Computed properties of Mg2Cu3Zn (R-3m)

The starting structure is that of MgCu2 (Fd-3m), with 1/4 of the Cu replaced by Zn in one ordered arrangement.

Method
We optimised the atoms and lattice with plane-wave PBE in Quantum ESPRESSO, keeping the symmetry. For comparison we relaxed it with the machine-learned potential MACE-MPA-0.

Computing times, on virtual CPUs of a shared server
Method | k-points | One run
PBE (Quantum ESPRESSO) | 9×9×9 | 1.9 min on 8 CPUs
r2SCAN (VASP) | 9×9×9 | not given
MACE-MPA-0 | n/a | under 1 s on 1 CPU
One run is the wall time to compute the 6-atom cell from scratch, at fixed geometry with those k-points, plus any analysis of its bands, orbitals and charges, which differs between methods.

The density of states is a broadened average over interpolated bands, and can be 20% or more from the value at the Fermi level itself.

Structure
The crystal is trigonal (R-3m). Its primitive cell in POSCAR format:
Mg2Cu3Zn
1.0
2.5212 1.4556 4.0422
-2.5212 1.4556 4.0422
0 -2.9112 4.0422
Mg Cu Zn
2 3 1
Direct
0.6239 0.6239 0.6239
0.3761 0.3761 0.3761
0 0.5 0
0 0 0.5
0.5 0 0
0 0 0

Properties
Property | PBE | MACE-MPA-0
Formation energy (eV/atom) | −0.177 | −0.176
Volume per atom (Å³) | 14.83 | 14.99
Bulk modulus (GPa) | n/a | 81
Density of states at E_F (states/eV per atom) | 0.40 | n/a
Highest phonon at Γ (cm⁻¹) | n/a | 279

It has no band gap in PBE, and the states at the Fermi level are mainly Cu p and Cu d.

Stability
At 0 K, local-orbital PBE in the program SIESTA finds no imaginary vibration at the zone centre.